Zr2GeO (R-3m)

Zr2GeO was built from Zr2CO (R-3m; itself made from TiN by substitution) by replacing C by Ge.

How was it computed?
We optimised the atoms and lattice with plane-wave PBEsol in Quantum ESPRESSO, keeping the symmetry. For comparison we relaxed it with the machine-learned potential MACE-MPA-0.

Computing times, on virtual CPUs of a shared server
Method | k-points | One run
PBEsol (Quantum ESPRESSO) | 13×13×13 | 2.2 min on 4 CPUs
r2SCAN (VASP) | 13×13×13 | not given
MACE-MPA-0 | n/a | under 1 s on 1 CPU
One run is the wall time to compute the 4-atom cell from scratch, at fixed geometry with those k-points, plus any analysis of its bands, orbitals and charges, which differs between methods.

A machine-learned potential finds that this structure, once disturbed, distorts and gains at least 46 meV per atom. The density of states is a broadened average over interpolated bands, and can be 20% or more from the value at the Fermi level itself. The Fermi velocity is from interpolated bands, which at times puts it 10 to 20% too low.

Where are the atoms?
The crystal is trigonal (R-3m). Its primitive cell in POSCAR format:
Zr2GeO
1.0
1.7336 3.0026 0
3.4671 0 0
1.7336 -1.0009 -5.9972
Ge O Zr
1 1 2
Direct
0.5 0 0.5
0 0 0
0.7303 0.5395 0.1908
0.2697 0.4605 0.8092

What does the calculation predict?
Property | PBEsol | MACE-MPA-0
Formation energy (eV/atom) | −1.528 | −1.403
Volume per atom (Å³) | 15.61 | 16.00
Bulk modulus (GPa) | n/a | 165
Density of states at E_F (states/eV per atom) | 0.38 | n/a
Mean Fermi velocity (10⁵ m/s) | 3.8 | n/a

It has no band gap in PBEsol, and the states at the Fermi level are mainly Zr d.

What is known of its stability?
At 0 K, MACE-MPA-0 finds a vibration that is very soft or unstable.